NaAuBr3 (C2/m)

This crystal was built from RbAuBr3 (C2/m) by replacing Rb by Na.

PBE: plane-wave DFT (GPAW), gave the structure
HSE06: hybrid DFT (VASP), at the PBE geometry

Computing times, on virtual CPUs of a shared server
Method | k-points | One run
PBE (GPAW) | 5×5×4 | 4 min on 2 CPUs
revTPSS (VASP) | 5×5×4 | not given
HSE06 (VASP) | 3×3×2 | not given
One run is the wall time to compute the 10-atom cell from scratch, at fixed geometry with those k-points, plus any analysis of its bands, orbitals and charges, which differs between methods.

The HSE06 k-mesh misses a band edge, which was reached by a step of 0.17 eV along the PBE bands. The formation energy's elemental references include the Br2 molecule. In PBE, the conduction edge lies off the points of symmetry and was only roughly located, which at times puts the electron mass 10% or more off. In PBE, the valence edge lies off the points of symmetry and was only roughly located, which at times puts the hole mass 10% or more off.

data_NaAuBr3
_symmetry_space_group_name_H-M 'C2/m'
_symmetry_Int_Tables_number 12
_cell_length_a 12.07
_cell_length_b 7.771
_cell_length_c 7.479
_cell_angle_alpha 90
_cell_angle_beta 113.03
_cell_angle_gamma 90
loop_
_atom_site_label
_atom_site_fract_x
_atom_site_fract_y
_atom_site_fract_z
Br1 0.4264 0.2702 0.1645
Br2 0.2832 0 0.4402
Na1 0.7169 0 0.1698
Au1 0 0 0
Au2 0 0.5 0.5

Na has 5 Br at 2.92 to 3.20 Å.

Property | PBE | HSE06
Band gap (eV) | 0.36 | 0.85
Formation energy (eV/atom) | −0.796 | n/a
Volume per atom (Å³) | 32.28 | n/a
Harmonic-mean electron mass (m_e) | 0.291 | n/a
Harmonic-mean hole mass (m_e) | 0.33 | n/a
Highest TO phonon at Γ (cm⁻¹) | 224 | n/a

In PBE the gap is direct; the valence edge is mainly Br p and Au d; the conduction edge is mainly Br p and Au d. In VASP, PBE gives a band gap of 0.45 eV and a harmonic-mean electron mass of 0.337 m_e. Local-orbital PBE in the program CP2K has no result, as its relaxation didn't settle in 14 steps. The machine-learned potential PET-OMAD-S has no result, as it relaxes the parent to another structure.

At 0 K, PBE finds no imaginary vibration at the zone centre.